Relaxed structures: WSSe

Sheets with different numbers of (100) layers were taken from layered WSSe, stacked as in the bulk. Indices refer to the conventional cell of the ordered crystal (Cm). On the hexagonal axes of the simpler crystal in which S and Se aren't told apart, (100) is of the type {0001}. Each sheet stands free in vacuum, and its atoms and in-plane lattice relaxed.

WSSe (Cm), relaxed in PBE+D3(BJ) (GPAW):
{"group": "Cm", "cell": {"a": 25.565, "b": 3.215, "c": 5.564, "beta": 102.57}, "sites": [["S", "2a", 0.1904, 0.5, 0.3565], ["S", "2a", 0.1904, 0, 0.858], ["S", "2a", 0.3111, 0.5, 0.1436], ["S", "2a", 0.4365, 0.5, 0.2691], ["Se", "2a", 0.0596, 0.5, 0.2273], ["Se", "2a", 0.0597, 0, 0.7257], ["Se", "2a", 0.3057, 0, 0.6395], ["Se", "2a", 0.4418, 0, 0.7755], ["W", "2a", 0.1285, 0.5, 0.962], ["W", "2a", 0.1287, 0, 0.4622], ["W", "2a", 0.3738, 0.5, 0.5346], ["W", "2a", 0.3738, 0, 0.046]]}

A sheet of WSSe (Cm), 2 layers, relaxed in PBE+D3(BJ) (GPAW):
12
Lattice="5.5686 0 0 0 3.2173 0 0 0 22.5436" pbc="T T F"
Se 1.856 0 6.49
Se 4.639 1.609 6.491
W 3.711 0 8.211
W 0.928 1.609 8.21
S 1.852 0 9.755
S 4.642 1.609 9.752
Se 3.709 0 12.658
S 0.93 1.609 12.791
W 1.825 0 14.355
W 4.67 1.609 14.357
S 0.931 1.609 15.918
Se 3.707 0 16.06
